Relaxed structures: LaY2AlO6

Superlattices of LaY2AlO6 and LaLu2AlO6 were built with (0001) interfaces. Each has n planes of Y and then n of Lu, and n was varied. Indices refer to the conventional cell of the ordered crystal (R3). Each stands free: its atoms and lattice relaxed, so the two kinds of layer share one in-plane lattice. The two pure crystals are given unstrained, in the same structure.

LaYLuAlO6 (R3), 1 + 1 superlattice, relaxed in PBEsol (VASP):
{"group": "R3", "cell": {"a": 5.568, "c": 14.712}, "sites": [["Al", "3a", 0, 0, 0.3462], ["La", "3a", 0, 0, 0.8722], ["Lu", "3a", 0, 0, 0.6497], ["O", "9b", 0.0099, 0.635, 0.0769], ["O", "9b", 0.0259, 0.2824, 0.2556], ["Y", "3a", 0, 0, 0.1344]]}

LaYLuAlO6 (R3), 2 + 2 superlattice, relaxed in r2SCAN (VASP):
{"group": "R3", "cell": {"a": 5.599, "c": 29.494}, "sites": [["Al", "3a", 0, 0, 0.3262], ["Al", "3a", 0, 0, 0.8275], ["La", "3a", 0, 0, 0.0653], ["La", "3a", 0, 0, 0.5613], ["Lu", "3a", 0, 0, 0.1752], ["Lu", "3a", 0, 0, 0.4313], ["O", "9b", 0.0143, 0.3655, 0.4625], ["O", "9b", 0.0146, 0.3779, 0.9613], ["O", "9b", 0.016, 0.7407, 0.3723], ["O", "9b", 0.0303, 0.7474, 0.8722], ["Y", "3a", 0, 0, 0.6752], ["Y", "3a", 0, 0, 0.9331]]}

LaYLuAlO6 (R3), 2 + 2 superlattice, relaxed in PBEsol (VASP):
{"group": "R3", "cell": {"a": 5.581, "c": 29.31}, "sites": [["Al", "3a", 0, 0, 0.1725], ["Al", "3a", 0, 0, 0.6741], ["La", "3a", 0, 0, 0.438], ["La", "3a", 0, 0, 0.934], ["Lu", "3a", 0, 0, 0.5686], ["Lu", "3a", 0, 0, 0.8241], ["O", "9b", 0.0315, 0.3451, 0.8712], ["O", "9b", 0.0447, 0.3444, 0.3727], ["O", "9b", 0.0729, 0.6814, 0.2945], ["O", "9b", 0.0806, 0.697, 0.7942], ["Y", "3a", 0, 0, 0.0667], ["Y", "3a", 0, 0, 0.3244]]}

LaLu2AlO6 (R3), relaxed in PBEsol (VASP):
{"group": "R3", "cell": {"a": 5.542, "c": 14.64}, "sites": [["Al", "3a", 0, 0, 0.3462], ["La", "3a", 0, 0, 0.8748], ["Lu", "3a", 0, 0, 0.1362], ["Lu", "3a", 0, 0, 0.651], ["O", "9b", 0.0115, 0.6449, 0.0763], ["O", "9b", 0.0312, 0.2838, 0.2543]]}
